Relaxed structures: Ni2Cu7

One point defect at a time was put into Ni2Cu7: Cu-on-Ni antisite; Cu vacancy (11-fold site). The perfect cell has 27 atoms. Its lattice was held, and the atoms relaxed.

A neutral Cu-on-Ni antisite in Ni2Cu7 (P-62m), 27-atom cell, relaxed in r2SCAN:
{"group": "P-6", "cell": {"a": 6.897, "c": 7.39}, "sites": [["Cu", "1b", 0, 0, 0.5], ["Cu", "1e", "2/3", "1/3", 0], ["Cu", "2g", 0, 0, 0.167], ["Cu", "3j", 0.001, 0.6923, 0], ["Cu", "3k", 0.0005, 0.3611, 0.5], ["Cu", "6l", 0.0018, 0.3614, 0.1675], ["Cu", "6l", 0.3095, 0.3092, 0.3335], ["Ni", "1c", "1/3", "2/3", 0], ["Ni", "2h", "1/3", "2/3", 0.333], ["Ni", "2i", "2/3", "1/3", 0.3343]]}

A neutral Cu-on-Ni antisite in Ni2Cu7 (P-62m), 27-atom cell, relaxed in PBEsol:
{"group": "P-6", "cell": {"a": 6.875, "c": 7.367}, "sites": [["Cu", "1b", 0, 0, 0.5], ["Cu", "1e", "2/3", "1/3", 0], ["Cu", "2g", 0, 0, 0.167], ["Cu", "3j", 0.0009, 0.6925, 0], ["Cu", "3k", 0.0005, 0.3613, 0.5], ["Cu", "6l", 0.0018, 0.3616, 0.1674], ["Cu", "6l", 0.3092, 0.3088, 0.3335], ["Ni", "1c", "1/3", "2/3", 0], ["Ni", "2h", "1/3", "2/3", 0.333], ["Ni", "2i", "2/3", "1/3", 0.3343]]}

A neutral Cu vacancy (11-fold site) in Ni2Cu7 (P-62m), 27-atom cell, relaxed in r2SCAN:
{"group": "P-62m", "cell": {"a": 6.897, "c": 7.39}, "sites": [["Cu", "2e", 0, 0, 0.3268], ["Cu", "3f", 0, 0.3551, 0], ["Cu", "3g", 0, 0.6931, 0.5], ["Cu", "6i", 0, 0.3606, 0.3326], ["Cu", "6i", 0, 0.6946, 0.164], ["Ni", "2d", "1/3", "2/3", 0.5], ["Ni", "4h", "1/3", "2/3", 0.1666]]}

A neutral Cu vacancy (11-fold site) in Ni2Cu7 (P-62m), 27-atom cell, relaxed in PBEsol:
{"group": "P-62m", "cell": {"a": 6.875, "c": 7.367}, "sites": [["Cu", "2e", 0, 0, 0.327], ["Cu", "3f", 0, 0.3549, 0], ["Cu", "3g", 0, 0.6933, 0.5], ["Cu", "6i", 0, 0.361, 0.3326], ["Cu", "6i", 0, 0.6952, 0.1639], ["Ni", "2d", "1/3", "2/3", 0.5], ["Ni", "4h", "1/3", "2/3", 0.1666]]}
